Relaxed structures: WMoO6

In WMoO6, every W atom was replaced by Cr or Te. Each began in the structure of WMoO6, and the atoms and the lattice relaxed within its symmetry.

CrMoO6 (P21/m), relaxed in rev-vdW-DF2 (VASP):
{"group": "P2_1/m", "cell": {"a": 4.041, "b": 3.576, "c": 13.647, "beta": 90.25}, "sites": [["Cr", "2e", 0.1139, 0.75, 0.0899], ["Mo", "2e", 0.413, 0.75, 0.6097], ["O", "2e", 0.0139, 0.25, 0.0571], ["O", "2e", 0.0172, 0.25, 0.4044], ["O", "2e", 0.0322, 0.75, 0.2034], ["O", "2e", 0.4655, 0.75, 0.7323], ["O", "2e", 0.494, 0.25, 0.9174], ["O", "2e", 0.4941, 0.75, 0.4335]]}

TeMoO6 (P21/m), relaxed in rev-vdW-DF2 (VASP):
{"group": "P2_1/m", "cell": {"a": 3.822, "b": 3.81, "c": 13.685, "beta": 90.92}, "sites": [["Mo", "2e", 0.452, 0.75, 0.605], ["O", "2e", 0.0033, 0.25, 0.0569], ["O", "2e", 0.011, 0.25, 0.4151], ["O", "2e", 0.0141, 0.75, 0.2401], ["O", "2e", 0.4856, 0.75, 0.7276], ["O", "2e", 0.4953, 0.25, 0.919], ["O", "2e", 0.4959, 0.75, 0.4305], ["Te", "2e", 0.0065, 0.75, 0.1091]]}

TeMoO6 (P21/m), held on the lattice of WMoO6, relaxed in rev-vdW-DF2 (VASP):
{"group": "P2_1/m", "cell": {"a": 3.84, "b": 3.738, "c": 14.205, "beta": 90.3}, "sites": [["Mo", "2e", 0.4474, 0.75, 0.6038], ["O", "2e", 0.0019, 0.25, 0.056], ["O", "2e", 0.0124, 0.25, 0.4149], ["O", "2e", 0.0129, 0.75, 0.2355], ["O", "2e", 0.4809, 0.75, 0.7217], ["O", "2e", 0.4938, 0.75, 0.4331], ["O", "2e", 0.4955, 0.25, 0.9176], ["Te", "2e", 0.0054, 0.75, 0.1093]]}
